Crystal record: B3Al2P3As2 (Imm2)

This crystal was built from Ga3Al2P3As2 (Imm2; itself made from GaP by substitution) by replacing Ga by B.

Method
We optimised the atoms and lattice with plane-wave PBEsol in Quantum ESPRESSO, keeping the symmetry. We then ran the hybrid HSE06 (VASP) on the result. For comparison we relaxed it with the machine-learned potential PET-MAD-S 1.6.

Computing times, on virtual CPUs of a shared server
Method | k-points | One run
PBEsol (Quantum ESPRESSO) | 7×7×7 | 2.2 min on 6 CPUs
r2SCAN (VASP) | 7×7×7 | not given
HSE06 (VASP) | 4×4×4 | not given
PET-MAD-S 1.6 | n/a | under 1 s on 1 CPU
One run is the wall time to compute the 10-atom cell from scratch, at fixed geometry with those k-points, plus any analysis of its bands, orbitals and charges, which differs between methods.

The formation energy's elemental references include orthorhombic P.

Properties
Band gap (eV): PBEsol gives 0.06, HSE06 gives 0.90
Formation energy (eV/atom): PBEsol gives −0.141, PET-MAD-S 1.6 gives −0.225
Volume per atom (Å³): PBEsol gives 15.63, PET-MAD-S 1.6 gives 15.70
Bulk modulus (GPa): PET-MAD-S 1.6 gives 109

The PBEsol gap is so narrow that the bands may be crossed or inverted.

Stability
At 0 K, PBEsol in the program VASP finds no imaginary vibration at the zone centre.

Structure
The crystal is orthorhombic (Imm2). Its primitive cell in JSON:
{"lattice_angstrom": [[0.0, -3.4588, 0.0], [-3.492, 0.0, 0.0], [1.746, -1.7294, -12.9396]], "species": ["Al", "Al", "P", "P", "P", "B", "B", "B", "As", "As"], "fractional": [[0.4067, 0.5933, 0.1866], [0.1983, 0.8017, 0.6034], [0.257, 0.243, 0.4861], [0.0487, 0.4513, 0.9025], [0.4653, 0.0347, 0.0695], [0.0069, 0.9931, 0.9862], [0.7982, 0.2018, 0.4037], [0.59, 0.41, 0.8199], [0.8436, 0.6564, 0.3127], [0.6353, 0.8647, 0.7294]]}